Relaxed structures: V2Sn

Hydrostatic pressure was applied to V2Sn. The atoms and the lattice relaxed at each pressure.

V2Sn (I4/mmm), relaxed in rVV10 (VASP):
{"group": "I4/mmm", "cell": {"a": 3.289, "c": 9.011}, "sites": [["Sn", "2a", 0, 0, 0], ["V", "4e", 0, 0, 0.3131]]}

V2Sn (I4/mmm), at 3 GPa, relaxed in r2SCAN (our DFT code):
{"group": "I4/mmm", "cell": {"a": 3.235, "c": 8.822}, "sites": [["Sn", "2a", 0, 0, 0], ["V", "4e", 0, 0, 0.3145]]}

V2Sn (I4/mmm), at 3 GPa, relaxed in PBEsol (our DFT code):
{"group": "I4/mmm", "cell": {"a": 3.212, "c": 8.786}, "sites": [["Sn", "2a", 0, 0, 0], ["V", "4e", 0, 0, 0.3137]]}

V2Sn (I4/mmm), at 3 GPa, relaxed in r2SCAN-L (VASP):
{"group": "I4/mmm", "cell": {"a": 3.25, "c": 8.812}, "sites": [["Sn", "2a", 0, 0, 0], ["V", "4e", 0, 0, 0.3154]]}

V2Sn (I4/mmm), at 3 GPa, relaxed in r2SCAN+SOC (our DFT code):
{"group": "I4/mmm", "cell": {"a": 3.235, "c": 8.818}, "sites": [["Sn", "2a", 0, 0, 0], ["V", "4e", 0, 0, 0.3145]]}

V2Sn (I4/mmm), at 3 GPa, relaxed in HSE06 (our DFT code):
{"group": "I4/mmm", "cell": {"a": 3.211, "c": 8.819}, "sites": [["Sn", "2a", 0, 0, 0], ["V", "4e", 0, 0, 0.3131]]}

V2Sn (I4/mmm), at 3 GPa, relaxed in LDA (CP2K):
{"group": "I4/mmm", "cell": {"a": 3.176, "c": 8.751}, "sites": [["Sn", "2a", 0, 0, 0], ["V", "4e", 0, 0, 0.3126]]}

V2Sn (I4/mmm), at 6 GPa, relaxed in r2SCAN (our DFT code):
{"group": "I4/mmm", "cell": {"a": 3.217, "c": 8.77}, "sites": [["Sn", "2a", 0, 0, 0], ["V", "4e", 0, 0, 0.3149]]}

V2Sn (I4/mmm), at 6 GPa, relaxed in PBEsol (our DFT code):
{"group": "I4/mmm", "cell": {"a": 3.194, "c": 8.735}, "sites": [["Sn", "2a", 0, 0, 0], ["V", "4e", 0, 0, 0.3141]]}

V2Sn (I4/mmm), at 6 GPa, relaxed in r2SCAN-L (VASP):
{"group": "I4/mmm", "cell": {"a": 3.231, "c": 8.759}, "sites": [["Sn", "2a", 0, 0, 0], ["V", "4e", 0, 0, 0.3157]]}

V2Sn (I4/mmm), at 6 GPa, relaxed in r2SCAN+SOC (our DFT code):
{"group": "I4/mmm", "cell": {"a": 3.217, "c": 8.766}, "sites": [["Sn", "2a", 0, 0, 0], ["V", "4e", 0, 0, 0.3149]]}

V2Sn (I4/mmm), at 6 GPa, relaxed in HSE06 (our DFT code):
{"group": "I4/mmm", "cell": {"a": 3.196, "c": 8.765}, "sites": [["Sn", "2a", 0, 0, 0], ["V", "4e", 0, 0, 0.3135]]}

V2Sn (I4/mmm), at 6 GPa, relaxed in LDA (CP2K):
{"group": "I4/mmm", "cell": {"a": 3.159, "c": 8.705}, "sites": [["Sn", "2a", 0, 0, 0], ["V", "4e", 0, 0, 0.3129]]}

V2Sn (I4/mmm), at 9 GPa, relaxed in r2SCAN (our DFT code):
{"group": "I4/mmm", "cell": {"a": 3.201, "c": 8.723}, "sites": [["Sn", "2a", 0, 0, 0], ["V", "4e", 0, 0, 0.3152]]}

V2Sn (I4/mmm), at 9 GPa, relaxed in PBEsol (our DFT code):
{"group": "I4/mmm", "cell": {"a": 3.178, "c": 8.689}, "sites": [["Sn", "2a", 0, 0, 0], ["V", "4e", 0, 0, 0.3144]]}

V2Sn (I4/mmm), at 9 GPa, relaxed in rVV10 (VASP):
{"group": "I4/mmm", "cell": {"a": 3.231, "c": 8.834}, "sites": [["Sn", "2a", 0, 0, 0], ["V", "4e", 0, 0, 0.3144]]}

V2Sn (I4/mmm), at 9 GPa, relaxed in r2SCAN-L (VASP):
{"group": "I4/mmm", "cell": {"a": 3.214, "c": 8.713}, "sites": [["Sn", "2a", 0, 0, 0], ["V", "4e", 0, 0, 0.316]]}

V2Sn (I4/mmm), at 9 GPa, relaxed in r2SCAN+SOC (our DFT code):
{"group": "I4/mmm", "cell": {"a": 3.201, "c": 8.718}, "sites": [["Sn", "2a", 0, 0, 0], ["V", "4e", 0, 0, 0.3153]]}

V2Sn (I4/mmm), at 9 GPa, relaxed in HSE06 (our DFT code):
{"group": "I4/mmm", "cell": {"a": 3.181, "c": 8.716}, "sites": [["Sn", "2a", 0, 0, 0], ["V", "4e", 0, 0, 0.3139]]}

V2Sn (I4/mmm), at 9 GPa, relaxed in LDA (CP2K):
{"group": "I4/mmm", "cell": {"a": 3.143, "c": 8.663}, "sites": [["Sn", "2a", 0, 0, 0], ["V", "4e", 0, 0, 0.3131]]}
